Relaxed structures: Pd5Au

Films of Pd5Au with (100) faces were cut to different thicknesses. Each has the bulk's composition, and bare surfaces. Indices refer to the conventional cell of the ordered crystal (C2/m). On the cubic axes of the simpler crystal in which Pd and Au aren't told apart, (100) is of the type {111}. The in-plane lattice was held at the bulk's, and all atoms relaxed.

Pd5Au (C2/m), relaxed in r2SCAN+SOC:
{"group": "C2/m", "cell": {"a": 4.827, "b": 8.358, "c": 4.833, "beta": 109.43}, "sites": [["Au", "2d", 0, 0.5, 0.5], ["Pd", "2a", 0, 0, 0], ["Pd", "4g", 0, 0.3321, 0], ["Pd", "4h", 0, 0.1664, 0.5]]}

The (100) surface of Pd5Au (C2/m), 4.5 Å film, relaxed in r2SCAN:
12
Lattice="4.8371 0 0 0 8.3587 0 0 0 15.2574" pbc="T T F"
Au 3.247 0 6.377
Pd 0.824 1.41 6.471
Pd 3.218 2.803 6.523
Pd 0.781 4.179 6.548
Pd 3.218 5.556 6.523
Pd 0.824 6.948 6.471
Pd 1.632 0 8.709
Pd 4.032 1.376 8.734
Pd 4.032 6.982 8.734
Pd 1.589 2.769 8.787
Pd 1.589 5.59 8.787
Au 4.004 4.179 8.881

The (100) surface of Pd5Au (C2/m), 4.5 Å film, relaxed in PBEsol:
12
Lattice="4.7904 0 0 0 8.2902 0 0 0 15.2574" pbc="T T F"
Au 3.21 0 6.387
Pd 0.81 1.399 6.488
Pd 3.19 2.78 6.531
Pd 3.19 5.51 6.531
Pd 0.81 6.891 6.488
Pd 0.779 4.145 6.556
Pd 1.611 0 8.702
Pd 3.99 1.365 8.726
Pd 3.99 6.926 8.726
Pd 1.58 2.746 8.77
Pd 1.58 5.544 8.77
Au 3.971 4.145 8.871

The (100) surface of Pd5Au (C2/m), 6.8 Å film, relaxed in r2SCAN:
18
Lattice="4.8371 0 0 0 8.3587 0 0 0 17.5148" pbc="T T F"
Au 3.218 0 6.403
Pd 0.797 1.404 6.499
Pd 3.204 2.796 6.477
Pd 0.795 4.179 6.49
Pd 3.204 5.563 6.477
Pd 0.797 6.955 6.499
Pd 1.609 0 8.757
Pd 4.027 1.383 8.757
Pd 1.609 2.769 8.757
Au 4.027 4.179 8.757
Pd 1.609 5.59 8.757
Pd 4.027 6.976 8.757
Pd 2.42 1.404 11.015
Pd 0.014 2.796 11.038
Pd 2.423 4.179 11.025
Pd 0.014 5.563 11.038
Pd 2.42 6.955 11.015
Au 0 0 11.112

The (100) surface of Pd5Au (C2/m), 6.8 Å film, relaxed in PBEsol:
18
Lattice="4.7904 0 0 0 8.2902 0 0 0 17.5148" pbc="T T F"
Au 3.196 0 6.422
Pd 0.8 1.393 6.522
Pd 3.186 2.773 6.495
Pd 0.802 4.145 6.509
Pd 3.186 5.518 6.495
Pd 0.8 6.897 6.522
Pd 1.593 0 8.757
Pd 3.989 1.369 8.757
Pd 1.593 2.747 8.757
Au 3.989 4.145 8.757
Pd 1.593 5.543 8.757
Pd 3.989 6.921 8.757
Pd 2.387 1.393 10.993
Pd 0.001 2.773 11.019
Pd 2.385 4.145 11.005
Pd 0.001 5.518 11.019
Pd 2.387 6.897 10.993
Au 4.781 0 11.093

The (100) surface of Pd5Au (C2/m), 9.0 Å film, relaxed in r2SCAN:
24
Lattice="4.8371 0 0 0 8.3587 0 0 0 19.7722" pbc="T T F"
Au 3.228 0 6.381
Pd 0.805 1.41 6.487
Pd 3.206 2.797 6.479
Pd 0.8 4.179 6.509
Pd 3.206 5.562 6.479
Pd 0.805 6.949 6.487
Pd 1.626 0 8.729
Pd 4.026 1.387 8.732
Pd 4.026 6.971 8.732
Pd 1.599 2.773 8.777
Au 4.01 4.179 8.767
Pd 1.599 5.586 8.777
Au 0.013 0 11.005
Pd 2.424 1.406 10.995
Pd 4.833 2.792 11.04
Pd 2.396 4.179 11.043
Pd 4.833 5.567 11.04
Pd 2.424 6.953 10.995
Pd 3.222 0 13.264
Pd 0.816 1.383 13.293
Pd 3.217 2.769 13.285
Pd 3.217 5.589 13.285
Pd 0.816 6.976 13.293
Au 0.794 4.179 13.392

The (100) surface of Pd5Au (C2/m), 9.0 Å film, relaxed in PBEsol:
24
Lattice="4.7904 0 0 0 8.2902 0 0 0 19.7722" pbc="T T F"
Au 3.199 0 6.415
Pd 0.8 1.399 6.519
Pd 3.182 2.774 6.505
Pd 0.8 4.145 6.532
Pd 3.182 5.516 6.505
Pd 0.8 6.892 6.519
Pd 1.61 0 8.743
Pd 3.987 1.376 8.743
Pd 3.987 6.914 8.743
Pd 1.586 2.75 8.782
Au 3.976 4.145 8.773
Pd 1.586 5.54 8.782
Au 0.008 0 10.999
Pd 2.397 1.395 10.99
Pd 4.787 2.769 11.029
Pd 2.373 4.145 11.03
Pd 4.787 5.521 11.029
Pd 2.397 6.895 10.99
Pd 3.184 0 13.24
Pd 0.802 1.371 13.267
Pd 3.183 2.746 13.253
Pd 3.183 5.544 13.253
Pd 0.802 6.919 13.267
Au 0.784 4.145 13.357

The (100) surface of Pd5Au (C2/m), 11.3 Å film, relaxed in r2SCAN:
30
Lattice="4.8371 0 0 0 8.3587 0 0 0 22.0296" pbc="T T F"
Au 3.222 0 6.383
Pd 0.801 1.408 6.486
Pd 3.205 2.795 6.466
Pd 0.805 4.179 6.486
Pd 3.205 5.564 6.466
Pd 0.801 6.95 6.486
Pd 1.615 0 8.74
Pd 4.016 1.385 8.734
Au 4.019 4.179 8.742
Pd 4.016 6.974 8.734
Pd 1.602 2.77 8.763
Pd 1.602 5.589 8.763
Au 4.832 0 11.015
Pd 2.413 1.404 11.015
Pd 4.832 2.786 11.015
Pd 2.413 4.179 11.015
Pd 4.832 5.572 11.015
Pd 2.413 6.955 11.015
Pd 3.212 0 13.289
Pd 0.811 1.385 13.296
Pd 3.224 2.77 13.266
Au 0.807 4.179 13.287
Pd 3.224 5.589 13.266
Pd 0.811 6.974 13.296
Pd 4.026 1.408 15.543
Pd 4.022 4.179 15.543
Pd 4.026 6.95 15.543
Au 1.605 0 15.646
Pd 1.622 2.795 15.564
Pd 1.622 5.564 15.564

The (100) surface of Pd5Au (C2/m), 11.3 Å film, relaxed in PBEsol:
30
Lattice="4.7904 0 0 0 8.2902 0 0 0 22.0296" pbc="T T F"
Au 3.192 0 6.425
Pd 0.796 1.397 6.526
Pd 3.18 2.773 6.503
Pd 0.804 4.145 6.524
Pd 3.18 5.517 6.503
Pd 0.796 6.893 6.526
Pd 1.602 0 8.759
Pd 3.98 1.373 8.753
Pd 1.591 2.747 8.78
Au 3.985 4.145 8.761
Pd 1.591 5.543 8.78
Pd 3.98 6.917 8.753
Au 4.785 0 11.015
Pd 2.39 1.392 11.015
Pd 4.785 2.763 11.015
Pd 2.39 4.145 11.015
Pd 4.785 5.527 11.015
Pd 2.39 6.898 11.015
Pd 3.189 2.747 13.25
Pd 3.189 5.543 13.25
Pd 3.178 0 13.271
Pd 0.8 1.373 13.276
Au 0.795 4.145 13.269
Pd 0.8 6.917 13.276
Pd 3.984 1.397 15.504
Pd 1.6 2.773 15.526
Pd 3.976 4.145 15.506
Pd 1.6 5.517 15.526
Pd 3.984 6.893 15.504
Au 1.588 0 15.605

The (100) surface of Pd5Au (C2/m), 11.3 Å film, relaxed in r2SCAN+SOC:
30
Lattice="4.833 0 0 0 8.3576 0 0 0 22.0296" pbc="T T F"
Au 3.215 0 6.403
Pd 0.797 1.404 6.483
Pd 3.201 2.792 6.468
Pd 0.799 4.179 6.486
Pd 3.201 5.566 6.468
Pd 0.797 6.954 6.483
Pd 1.611 0 8.744
Pd 4.014 1.387 8.737
Au 4.016 4.179 8.741
Pd 4.014 6.97 8.737
Pd 1.601 2.773 8.76
Pd 1.601 5.585 8.76
Au 4.828 0 11.015
Pd 2.411 1.403 11.015
Pd 4.828 2.786 11.015
Pd 2.411 4.179 11.015
Pd 4.828 5.571 11.015
Pd 2.411 6.954 11.015
Pd 3.212 0 13.286
Pd 0.809 1.387 13.292
Pd 3.222 2.773 13.27
Au 0.807 4.179 13.288
Pd 3.222 5.585 13.27
Pd 0.809 6.97 13.292
Pd 4.025 1.404 15.546
Pd 4.023 4.179 15.544
Pd 4.025 6.954 15.546
Au 1.608 0 15.627
Pd 1.621 2.792 15.562
Pd 1.621 5.566 15.562
